Relaxed structures: Hf2ZrTiO8

Hydrostatic pressure was applied to Hf2ZrTiO8. The atoms and the lattice relaxed at each pressure.

Hf2ZrTiO8 (R3m), unstable to distortion according to a learned potential, relaxed in r2SCAN:
{"group": "R3m", "cell": {"a": 3.555, "c": 34.358}, "sites": [["Hf", "3a", 0, 0, 0.2497], ["Hf", "3a", 0, 0, 0.4972], ["O", "3a", 0, 0, 0.066], ["O", "3a", 0, 0, 0.1853], ["O", "3a", 0, 0, 0.3141], ["O", "3a", 0, 0, 0.4346], ["O", "3a", 0, 0, 0.5615], ["O", "3a", 0, 0, 0.6914], ["O", "3a", 0, 0, 0.8091], ["O", "3a", 0, 0, 0.9378], ["Ti", "3a", 0, 0, 0.7503], ["Zr", "3a", 0, 0, 0.003]]}

Hf2ZrTiO8 (R3m), unstable to distortion according to a learned potential, relaxed in PBE:
{"group": "R3m", "cell": {"a": 3.581, "c": 34.583}, "sites": [["Hf", "3a", 0, 0, 0.2499], ["Hf", "3a", 0, 0, 0.4971], ["O", "3a", 0, 0, 0.0658], ["O", "3a", 0, 0, 0.1853], ["O", "3a", 0, 0, 0.3143], ["O", "3a", 0, 0, 0.4345], ["O", "3a", 0, 0, 0.5615], ["O", "3a", 0, 0, 0.6913], ["O", "3a", 0, 0, 0.809], ["O", "3a", 0, 0, 0.9379], ["Ti", "3a", 0, 0, 0.7502], ["Zr", "3a", 0, 0, 0.0031]]}

Hf2ZrTiO8 (R3m), unstable to distortion according to a learned potential, relaxed in r2SCAN+D3(BJ)-ATM:
{"group": "R3m", "cell": {"a": 3.549, "c": 34.3}, "sites": [["Hf", "3a", 0, 0, 0.2497], ["Hf", "3a", 0, 0, 0.4971], ["O", "3a", 0, 0, 0.066], ["O", "3a", 0, 0, 0.1853], ["O", "3a", 0, 0, 0.3142], ["O", "3a", 0, 0, 0.4346], ["O", "3a", 0, 0, 0.5614], ["O", "3a", 0, 0, 0.6914], ["O", "3a", 0, 0, 0.8091], ["O", "3a", 0, 0, 0.9378], ["Ti", "3a", 0, 0, 0.7503], ["Zr", "3a", 0, 0, 0.003]]}

Hf2ZrTiO8 (R3m), at 2 GPa, relaxed in r2SCAN:
{"group": "R3m", "cell": {"a": 3.546, "c": 34.272}, "sites": [["Hf", "3a", 0, 0, 0.5028], ["Hf", "3a", 0, 0, 0.7503], ["O", "3a", 0, 0, 0.0622], ["O", "3a", 0, 0, 0.1909], ["O", "3a", 0, 0, 0.3086], ["O", "3a", 0, 0, 0.4385], ["O", "3a", 0, 0, 0.5654], ["O", "3a", 0, 0, 0.6859], ["O", "3a", 0, 0, 0.8147], ["O", "3a", 0, 0, 0.934], ["Ti", "3a", 0, 0, 0.2497], ["Zr", "3a", 0, 0, 0.997]]}

Hf2ZrTiO8 (R3m), at 2 GPa, relaxed in PBE:
{"group": "R3m", "cell": {"a": 3.571, "c": 34.489}, "sites": [["Hf", "3a", 0, 0, 0.2499], ["Hf", "3a", 0, 0, 0.4971], ["O", "3a", 0, 0, 0.0659], ["O", "3a", 0, 0, 0.1853], ["O", "3a", 0, 0, 0.3143], ["O", "3a", 0, 0, 0.4345], ["O", "3a", 0, 0, 0.5615], ["O", "3a", 0, 0, 0.6913], ["O", "3a", 0, 0, 0.809], ["O", "3a", 0, 0, 0.9379], ["Ti", "3a", 0, 0, 0.7502], ["Zr", "3a", 0, 0, 0.0031]]}

Hf2ZrTiO8 (R3m), at 4 GPa, relaxed in r2SCAN:
{"group": "R3m", "cell": {"a": 3.538, "c": 34.193}, "sites": [["Hf", "3a", 0, 0, 0.5028], ["Hf", "3a", 0, 0, 0.7503], ["O", "3a", 0, 0, 0.0622], ["O", "3a", 0, 0, 0.1909], ["O", "3a", 0, 0, 0.3086], ["O", "3a", 0, 0, 0.4385], ["O", "3a", 0, 0, 0.5654], ["O", "3a", 0, 0, 0.6859], ["O", "3a", 0, 0, 0.8146], ["O", "3a", 0, 0, 0.934], ["Ti", "3a", 0, 0, 0.2497], ["Zr", "3a", 0, 0, 0.997]]}

Hf2ZrTiO8 (R3m), at 4 GPa, relaxed in PBE:
{"group": "R3m", "cell": {"a": 3.562, "c": 34.397}, "sites": [["Hf", "3a", 0, 0, 0.2499], ["Hf", "3a", 0, 0, 0.4971], ["O", "3a", 0, 0, 0.0659], ["O", "3a", 0, 0, 0.1853], ["O", "3a", 0, 0, 0.3143], ["O", "3a", 0, 0, 0.4344], ["O", "3a", 0, 0, 0.5615], ["O", "3a", 0, 0, 0.6913], ["O", "3a", 0, 0, 0.809], ["O", "3a", 0, 0, 0.938], ["Ti", "3a", 0, 0, 0.7502], ["Zr", "3a", 0, 0, 0.003]]}

Hf2ZrTiO8 (R3m), at 6 GPa, relaxed in r2SCAN:
{"group": "R3m", "cell": {"a": 3.53, "c": 34.112}, "sites": [["Hf", "3a", 0, 0, 0.5028], ["Hf", "3a", 0, 0, 0.7503], ["O", "3a", 0, 0, 0.0622], ["O", "3a", 0, 0, 0.1909], ["O", "3a", 0, 0, 0.3086], ["O", "3a", 0, 0, 0.4385], ["O", "3a", 0, 0, 0.5655], ["O", "3a", 0, 0, 0.6859], ["O", "3a", 0, 0, 0.8146], ["O", "3a", 0, 0, 0.9339], ["Ti", "3a", 0, 0, 0.2497], ["Zr", "3a", 0, 0, 0.997]]}

Hf2ZrTiO8 (R3m), at 6 GPa, relaxed in PBE:
{"group": "R3m", "cell": {"a": 3.553, "c": 34.308}, "sites": [["Hf", "3a", 0, 0, 0.5029], ["Hf", "3a", 0, 0, 0.7501], ["O", "3a", 0, 0, 0.062], ["O", "3a", 0, 0, 0.191], ["O", "3a", 0, 0, 0.3087], ["O", "3a", 0, 0, 0.4385], ["O", "3a", 0, 0, 0.5656], ["O", "3a", 0, 0, 0.6857], ["O", "3a", 0, 0, 0.8146], ["O", "3a", 0, 0, 0.9341], ["Ti", "3a", 0, 0, 0.2498], ["Zr", "3a", 0, 0, 0.997]]}

Hf2ZrTiO8 (R3m), at 8 GPa, relaxed in r2SCAN:
{"group": "R3m", "cell": {"a": 3.522, "c": 34.032}, "sites": [["Hf", "3a", 0, 0, 0.2498], ["Hf", "3a", 0, 0, 0.4972], ["O", "3a", 0, 0, 0.0661], ["O", "3a", 0, 0, 0.1854], ["O", "3a", 0, 0, 0.3141], ["O", "3a", 0, 0, 0.4345], ["O", "3a", 0, 0, 0.5615], ["O", "3a", 0, 0, 0.6914], ["O", "3a", 0, 0, 0.8091], ["O", "3a", 0, 0, 0.9378], ["Ti", "3a", 0, 0, 0.7503], ["Zr", "3a", 0, 0, 0.003]]}

Hf2ZrTiO8 (R3m), at 8 GPa, relaxed in PBE:
{"group": "R3m", "cell": {"a": 3.545, "c": 34.222}, "sites": [["Hf", "3a", 0, 0, 0.5029], ["Hf", "3a", 0, 0, 0.7501], ["O", "3a", 0, 0, 0.062], ["O", "3a", 0, 0, 0.191], ["O", "3a", 0, 0, 0.3087], ["O", "3a", 0, 0, 0.4385], ["O", "3a", 0, 0, 0.5657], ["O", "3a", 0, 0, 0.6857], ["O", "3a", 0, 0, 0.8146], ["O", "3a", 0, 0, 0.934], ["Ti", "3a", 0, 0, 0.2498], ["Zr", "3a", 0, 0, 0.997]]}

Hf2ZrTiO8 (R3m), at 8 GPa, relaxed in r2SCAN+D3(BJ)-ATM:
{"group": "R3m", "cell": {"a": 3.516, "c": 33.976}, "sites": [["Hf", "3a", 0, 0, 0.2498], ["Hf", "3a", 0, 0, 0.4971], ["O", "3a", 0, 0, 0.0661], ["O", "3a", 0, 0, 0.1854], ["O", "3a", 0, 0, 0.3141], ["O", "3a", 0, 0, 0.4344], ["O", "3a", 0, 0, 0.5614], ["O", "3a", 0, 0, 0.6914], ["O", "3a", 0, 0, 0.8091], ["O", "3a", 0, 0, 0.9379], ["Ti", "3a", 0, 0, 0.7503], ["Zr", "3a", 0, 0, 0.003]]}
